Relaxed structures: Cd3Zn4Te7

One point defect at a time was put into Cd3Zn4Te7: Cd vacancy (site 3 of 3); Te vacancy (site 6 of 7). The perfect cell has 42 atoms. Its lattice was held, and the atoms relaxed.

A neutral Cd vacancy (site 3 of 3) in Cd3Zn4Te7 (R3m), 42-atom cell, relaxed in r2SCAN:
41
Lattice="0 -7.7039 0 6.6718 3.8519 0 0 -2.568 25.6267" pbc="T T T"
Te 2.214 -6.413 1.058
Te 0.01 -2.561 1.058
Te 4.448 -2.579 1.058
Zn 4.448 -5.14 1.951
Zn 2.229 -1.28 1.952
Zn 6.667 -1.28 1.952
Te 4.448 -5.419 4.562
Te 2.469 -1.141 4.563
Te 6.427 -1.141 4.563
Cd 2.225 -3.85 5.386
Cd 6.67 -3.85 5.386
Te 4.448 -0.002 8.179
Te 0 -7.706 8.281
Te 2.224 -3.854 8.281
Zn 2.275 -6.452 9.049
Zn 4.448 -2.511 9.049
Zn 6.62 1.252 9.049
Te 2.226 -6.423 11.753
Te 4.448 -2.567 11.754
Te 6.669 1.281 11.753
Zn 4.448 -5.14 12.57
Zn 2.225 -1.285 12.57
Zn 6.671 -1.285 12.57
Te 0.002 -5.136 15.248
Te 4.448 -5.136 15.248
Te 2.222 -1.284 15.248
Cd 2.225 -3.851 16.365
Cd 6.67 -3.851 16.365
Cd 4.448 -0.001 16.361
Te 2.228 -3.849 19.203
Te 6.668 -3.849 19.203
Te 4.448 -0.004 19.201
Cd 2.224 -6.419 20.327
Cd 0 -2.568 20.327
Cd 4.448 -2.566 20.348
Te 2.224 -6.419 23.165
Te 0 -2.567 23.165
Te 4.448 -2.567 23.188
Zn 0.008 -5.131 24.033
Zn 4.448 -5.145 24.033
Zn 2.216 -1.279 24.033

A neutral Cd vacancy (site 3 of 3) in Cd3Zn4Te7 (R3m), 42-atom cell, relaxed in PBEsol:
41
Lattice="0 -7.6375 0 6.6143 3.8187 0 0 -2.5458 25.3757" pbc="T T T"
Te 2.192 -6.358 1.071
Te 4.41 -2.561 1.071
Te 0.013 -2.539 1.071
Zn 4.41 -5.101 1.958
Zn 2.213 -1.269 1.959
Zn 6.606 -1.269 1.959
Te 4.41 -5.419 4.554
Te 2.488 -1.107 4.555
Te 6.331 -1.107 4.555
Cd 2.207 -3.817 5.311
Cd 6.612 -3.817 5.311
Te 4.41 -0.001 8.021
Te 0 -7.638 8.185
Te 2.205 -3.819 8.185
Zn 2.263 -6.398 8.932
Zn 4.41 -2.479 8.933
Zn 6.556 1.239 8.932
Te 2.21 -6.368 11.617
Te 4.41 -2.54 11.619
Te 6.609 1.269 11.617
Zn 0.002 -5.092 12.433
Zn 4.41 -5.09 12.433
Zn 2.203 -1.273 12.433
Te 0.004 -5.092 15.094
Te 4.41 -5.089 15.094
Te 2.201 -1.273 15.094
Cd 2.207 -3.816 16.207
Cd 6.612 -3.816 16.207
Cd 4.41 -0.001 16.198
Te 2.21 -3.816 19.02
Te 6.609 -3.816 19.02
Te 4.41 -0.006 19.013
Cd 2.206 -6.366 20.134
Cd 6.613 1.272 20.134
Cd 4.41 -2.544 20.158
Te 2.205 -6.366 22.946
Te 0 -2.548 22.946
Te 4.41 -2.547 22.973
Zn 0.009 -5.088 23.81
Zn 4.41 -5.103 23.81
Zn 2.196 -1.269 23.81

A neutral Te vacancy (site 6 of 7) in Cd3Zn4Te7 (R3m), 42-atom cell, relaxed in r2SCAN:
41
Lattice="0 -7.7039 0 6.6718 3.8519 0 0 -2.568 25.6267" pbc="T T T"
Te 2.224 -6.39 1.084
Te 4.473 -2.582 1.084
Te 6.646 1.27 1.084
Zn 2.224 -1.283 1.413
Zn 0 -5.136 2.069
Zn 4.448 -5.136 2.069
Te 4.449 -5.137 4.656
Te 6.671 -1.285 4.656
Cd 2.224 -3.169 5.389
Cd 0.599 -0.345 5.388
Cd 3.849 -0.345 5.388
Te 0.019 -7.715 8.24
Te 2.224 -3.83 8.242
Te 4.429 -0.011 8.24
Zn 2.224 -6.439 9.087
Zn 0.016 -2.558 9.086
Zn 4.432 -2.558 9.086
Te 2.224 -6.408 11.764
Te 4.458 -2.574 11.764
Te 6.662 1.278 11.764
Zn 0 -5.136 12.6
Zn 4.448 -5.136 12.6
Zn 2.224 -1.284 12.572
Te 0 -5.136 15.272
Te 4.448 -5.136 15.272
Te 2.224 -1.283 15.252
Cd 0.004 -7.706 16.368
Cd 2.224 -3.846 16.367
Cd 4.443 -0.002 16.368
Te 0.001 -7.704 19.218
Te 2.224 -3.851 19.217
Te 4.447 0 19.218
Cd 2.224 -6.419 20.329
Cd 0 -2.568 20.329
Cd 4.448 -2.568 20.329
Te 2.224 -6.415 23.187
Te 0.004 -2.57 23.187
Te 4.444 -2.57 23.187
Zn 4.458 -5.141 24.026
Zn 2.224 -1.272 24.025
Zn 6.661 -1.289 24.026

A neutral Te vacancy (site 6 of 7) in Cd3Zn4Te7 (R3m), 42-atom cell, relaxed in PBEsol:
41
Lattice="0 -7.6375 0 6.6143 3.8187 0 0 -2.5458 25.3757" pbc="T T T"
Te 2.205 -6.33 1.086
Te 4.439 -2.563 1.088
Te 6.585 1.256 1.088
Zn 2.205 -1.272 1.47
Zn 0 -5.092 2.052
Zn 4.409 -5.092 2.052
Te 4.411 -5.094 4.63
Te 6.612 -1.275 4.63
Cd 2.205 -3.14 5.316
Cd 0.601 -0.347 5.314
Cd 3.808 -0.347 5.314
Te 0.021 -7.649 8.138
Te 2.205 -3.794 8.141
Te 4.389 -0.011 8.138
Zn 2.205 -6.378 8.98
Zn 0.011 -2.538 8.98
Zn 4.398 -2.538 8.98
Te 2.205 -6.351 11.638
Te 4.421 -2.551 11.638
Te 6.603 1.267 11.638
Zn 2.205 -1.272 12.439
Zn 0 -5.091 12.473
Zn 4.409 -5.091 12.473
Te 0 -5.09 15.124
Te 4.409 -5.09 15.124
Te 2.205 -1.271 15.099
Cd 0.005 -7.639 16.212
Cd 2.205 -3.811 16.212
Cd 4.404 -0.002 16.212
Te 0.001 -7.638 19.032
Te 2.205 -3.818 19.032
Te 4.408 -0.001 19.032
Cd 2.205 -6.364 20.135
Cd 4.41 -2.546 20.135
Cd 6.614 1.272 20.135
Te 2.205 -6.362 22.963
Te 0.001 -2.547 22.963
Te 4.408 -2.547 22.963
Zn 4.414 -5.094 23.798
Zn 2.205 -1.267 23.797
Zn 6.609 -1.276 23.798
